Relaxed structures: Fe2B

In Fe2B, one Fe atom in 16 was replaced by Ge, Ag or Pb. All runs used one cell of 24 atoms, in which the atoms and the lattice relaxed.

Ge substituting for Fe in Fe2B (I4/mcm), 1 in 16, spin-polarized, relaxed in r2SCAN:
{"group": "Imm2", "cell": {"a": 7.275, "b": 8.444, "c": 7.188}, "sites": [["B", "8e", 0.2368, 0.3584, 0.2448], ["B", "8e", 0.2499, 0.1241, 0.2502], ["Fe", "2a", 0, 0, 0.1717], ["Fe", "2b", 0, 0.5, 0.1678], ["Fe", "2b", 0, 0.5, 0.8339], ["Fe", "4c", 0.1629, 0.5, 0.4983], ["Fe", "4c", 0.1682, 0, 0.5068], ["Fe", "4d", 0, 0.2454, 0.3358], ["Fe", "4d", 0, 0.2484, 0.6687], ["Fe", "8e", 0.1659, 0.2473, 0.9961], ["Ge", "2a", 0, 0, 0.8429]]}

Ge substituting for Fe in Fe2B (I4/mcm), 1 in 16, spin-polarized, relaxed in PBEsol:
{"group": "Imm2", "cell": {"a": 7.135, "b": 8.32, "c": 7.044}, "sites": [["B", "8e", 0.2347, 0.3617, 0.2457], ["B", "8e", 0.249, 0.3755, 0.7487], ["Fe", "2a", 0, 0, 0.1727], ["Fe", "2b", 0, 0.5, 0.1651], ["Fe", "2b", 0, 0.5, 0.8329], ["Fe", "4c", 0.1619, 0.5, 0.4978], ["Fe", "4c", 0.1685, 0, 0.5047], ["Fe", "4d", 0, 0.2432, 0.6686], ["Fe", "4d", 0, 0.245, 0.338], ["Fe", "8e", 0.1662, 0.249, 0.9964], ["Ge", "2a", 0, 0, 0.8473]]}

Ag substituting for Fe in Fe2B (I4/mcm), 1 in 16, spin-polarized, relaxed in r2SCAN:
{"group": "Imm2", "cell": {"a": 7.274, "b": 8.567, "c": 7.253}, "sites": [["Ag", "2a", 0, 0, 0.8349], ["B", "8e", 0.2404, 0.3566, 0.2467], ["B", "8e", 0.2496, 0.3734, 0.7498], ["Fe", "2a", 0, 0, 0.1802], ["Fe", "2b", 0, 0.5, 0.1704], ["Fe", "2b", 0, 0.5, 0.8351], ["Fe", "4c", 0.1651, 0.5, 0.4995], ["Fe", "4c", 0.1712, 0, 0.4998], ["Fe", "4d", 0, 0.2474, 0.335], ["Fe", "4d", 0, 0.2572, 0.663], ["Fe", "8e", 0.1668, 0.2497, 0.9996]]}

Ag substituting for Fe in Fe2B (I4/mcm), 1 in 16, spin-polarized, relaxed in PBEsol:
{"group": "Imm2", "cell": {"a": 7.124, "b": 8.446, "c": 7.107}, "sites": [["Ag", "2a", 0, 0, 0.8388], ["B", "8e", 0.2385, 0.3608, 0.2465], ["B", "8e", 0.2495, 0.3731, 0.7497], ["Fe", "2a", 0, 0, 0.185], ["Fe", "2b", 0, 0.5, 0.1673], ["Fe", "2b", 0, 0.5, 0.8348], ["Fe", "4c", 0.1632, 0.5, 0.4995], ["Fe", "4c", 0.1691, 0, 0.4997], ["Fe", "4d", 0, 0.2482, 0.3358], ["Fe", "4d", 0, 0.2568, 0.6612], ["Fe", "8e", 0.1661, 0.251, 0.9993]]}

Pb substituting for Fe in Fe2B (I4/mcm), 1 in 16, spin-polarized, relaxed in r2SCAN:
{"group": "Imm2", "cell": {"a": 7.371, "b": 8.633, "c": 7.28}, "sites": [["B", "8e", 0.2287, 0.3454, 0.2426], ["B", "8e", 0.2498, 0.3765, 0.7491], ["Fe", "2a", 0, 0, 0.1909], ["Fe", "2b", 0, 0.5, 0.1731], ["Fe", "2b", 0, 0.5, 0.8377], ["Fe", "4c", 0.16, 0.5, 0.498], ["Fe", "4c", 0.1726, 0, 0.5047], ["Fe", "4d", 0, 0.2433, 0.3367], ["Fe", "4d", 0, 0.2598, 0.663], ["Fe", "8e", 0.1682, 0.2505, 0.9956], ["Pb", "2a", 0, 0, 0.8443]]}

Pb substituting for Fe in Fe2B (I4/mcm), 1 in 16, spin-polarized, relaxed in PBEsol:
{"group": "Imm2", "cell": {"a": 7.227, "b": 8.52, "c": 7.133}, "sites": [["B", "8e", 0.2252, 0.3506, 0.2428], ["B", "8e", 0.2486, 0.3757, 0.7485], ["Fe", "2a", 0, 0, 0.1938], ["Fe", "2b", 0, 0.5, 0.1689], ["Fe", "2b", 0, 0.5, 0.8366], ["Fe", "4c", 0.1584, 0.5, 0.4985], ["Fe", "4c", 0.1725, 0, 0.505], ["Fe", "4d", 0, 0.2426, 0.3391], ["Fe", "4d", 0, 0.2559, 0.6622], ["Fe", "8e", 0.1687, 0.2517, 0.9944], ["Pb", "2a", 0, 0, 0.8481]]}
